Relaxed structures: GeSi3O8

Biaxial strain was applied to GeSi3O8 in the (001) plane. Positive strain is tensile. The atoms and the rest of the lattice relaxed, so that the only stress is the imposed one.

GeSi3O8 (P-4), relaxed in r2SCAN (VASP):
{"group": "P-4", "cell": {"a": 4.941, "c": 7.423}, "sites": [["Ge", "1a", 0, 0, 0], ["O", "4h", 0.1222, 0.2588, 0.8654], ["O", "4h", 0.2492, 0.6077, 0.6206], ["Si", "1d", 0.5, 0.5, 0.5], ["Si", "2g", 0, 0.5, 0.7424]]}

GeSi3O8 (P-4), relaxed in PW91 (SIESTA):
{"group": "P-4", "cell": {"a": 4.847, "c": 7.479}, "sites": [["Ge", "1a", 0, 0, 0], ["O", "4h", 0.1506, 0.2604, 0.8651], ["O", "4h", 0.249, 0.6338, 0.6206], ["Si", "1d", 0.5, 0.5, 0.5], ["Si", "2g", 0, 0.5, 0.7427]]}

GeSi3O8 (P-4), +0.5% biaxial strain in the (001) plane, relaxed in r2SCAN (VASP):
{"group": "P-4", "cell": {"a": 4.965, "c": 7.405}, "sites": [["Ge", "1a", 0, 0, 0], ["O", "4h", 0.1197, 0.2588, 0.8655], ["O", "4h", 0.2492, 0.6052, 0.6206], ["Si", "1d", 0.5, 0.5, 0.5], ["Si", "2g", 0, 0.5, 0.7423]]}

GeSi3O8 (P-4), +0.5% biaxial strain in the (001) plane, relaxed in PBEsol (ABINIT):
{"group": "P-4", "cell": {"a": 4.986, "c": 7.401}, "sites": [["Ge", "1a", 0, 0, 0], ["O", "4h", 0.1198, 0.2586, 0.8656], ["O", "4h", 0.2492, 0.6046, 0.6207], ["Si", "1d", 0.5, 0.5, 0.5], ["Si", "2g", 0, 0.5, 0.7427]]}

GeSi3O8 (P-4), +0.5% biaxial strain in the (001) plane, relaxed in PW91 (SIESTA):
{"group": "P-4", "cell": {"a": 4.871, "c": 7.453}, "sites": [["Ge", "1a", 0, 0, 0], ["O", "4h", 0.1488, 0.2604, 0.8652], ["O", "4h", 0.249, 0.6319, 0.6206], ["Si", "1d", 0.5, 0.5, 0.5], ["Si", "2g", 0, 0.5, 0.7428]]}

GeSi3O8 (P-4), +1% biaxial strain in the (001) plane, relaxed in r2SCAN (VASP):
{"group": "P-4", "cell": {"a": 4.99, "c": 7.388}, "sites": [["Ge", "1a", 0, 0, 0], ["O", "4h", 0.117, 0.2588, 0.8655], ["O", "4h", 0.2492, 0.6026, 0.6205], ["Si", "1d", 0.5, 0.5, 0.5], ["Si", "2g", 0, 0.5, 0.7423]]}

GeSi3O8 (P-4), +1% biaxial strain in the (001) plane, relaxed in PBEsol (ABINIT):
{"group": "P-4", "cell": {"a": 5.011, "c": 7.384}, "sites": [["Ge", "1a", 0, 0, 0], ["O", "4h", 0.1172, 0.2586, 0.8656], ["O", "4h", 0.2492, 0.6019, 0.6207], ["Si", "1d", 0.5, 0.5, 0.5], ["Si", "2g", 0, 0.5, 0.7426]]}

GeSi3O8 (P-4), +1% biaxial strain in the (001) plane, relaxed in PW91 (SIESTA):
{"group": "P-4", "cell": {"a": 4.895, "c": 7.428}, "sites": [["Ge", "1a", 0, 0, 0], ["O", "4h", 0.1469, 0.2604, 0.8653], ["O", "4h", 0.249, 0.6299, 0.6206], ["Si", "1d", 0.5, 0.5, 0.5], ["Si", "2g", 0, 0.5, 0.7428]]}

GeSi3O8 (P-4), +1.5% biaxial strain in the (001) plane, relaxed in r2SCAN (VASP):
{"group": "P-4", "cell": {"a": 5.014, "c": 7.371}, "sites": [["Ge", "1a", 0, 0, 0], ["O", "4h", 0.1143, 0.2588, 0.8655], ["O", "4h", 0.2492, 0.5999, 0.6205], ["Si", "1d", 0.5, 0.5, 0.5], ["Si", "2g", 0, 0.5, 0.7422]]}

GeSi3O8 (P-4), +1.5% biaxial strain in the (001) plane, relaxed in PBEsol (ABINIT):
{"group": "P-4", "cell": {"a": 5.036, "c": 7.366}, "sites": [["Ge", "1a", 0, 0, 0], ["O", "4h", 0.1145, 0.2586, 0.8657], ["O", "4h", 0.2492, 0.5993, 0.6207], ["Si", "1d", 0.5, 0.5, 0.5], ["Si", "2g", 0, 0.5, 0.7426]]}

GeSi3O8 (P-4), +1.5% biaxial strain in the (001) plane, relaxed in PW91 (SIESTA):
{"group": "P-4", "cell": {"a": 4.92, "c": 7.404}, "sites": [["Ge", "1a", 0, 0, 0], ["O", "4h", 0.1449, 0.2604, 0.8653], ["O", "4h", 0.2489, 0.6278, 0.6205], ["Si", "1d", 0.5, 0.5, 0.5], ["Si", "2g", 0, 0.5, 0.7428]]}

GeSi3O8 (P-4), +1.5% biaxial strain in the (001) plane, other dimensions held, relaxed in r2SCAN (VASP):
{"group": "P-4", "cell": {"a": 5.014, "c": 7.425}, "sites": [["Ge", "1a", 0, 0, 0], ["O", "4h", 0.1122, 0.2586, 0.8654], ["O", "4h", 0.2492, 0.5978, 0.6205], ["Si", "1d", 0.5, 0.5, 0.5], ["Si", "2g", 0, 0.5, 0.7422]]}

GeSi3O8 (P-4), +1.5% biaxial strain in the (001) plane, other dimensions held, relaxed in PBEsol (ABINIT):
{"group": "P-4", "cell": {"a": 5.036, "c": 7.418}, "sites": [["Ge", "1a", 0, 0, 0], ["O", "4h", 0.1126, 0.2585, 0.8655], ["O", "4h", 0.2492, 0.5973, 0.6207], ["Si", "1d", 0.5, 0.5, 0.5], ["Si", "2g", 0, 0.5, 0.7426]]}

GeSi3O8 (P-4), +1.5% biaxial strain in the (001) plane, other dimensions held, relaxed in PW91 (SIESTA):
{"group": "P-4", "cell": {"a": 4.92, "c": 7.48}, "sites": [["Ge", "1a", 0, 0, 0], ["O", "4h", 0.1425, 0.2601, 0.8652], ["O", "4h", 0.249, 0.6255, 0.6206], ["Si", "1d", 0.5, 0.5, 0.5], ["Si", "2g", 0, 0.5, 0.7428]]}
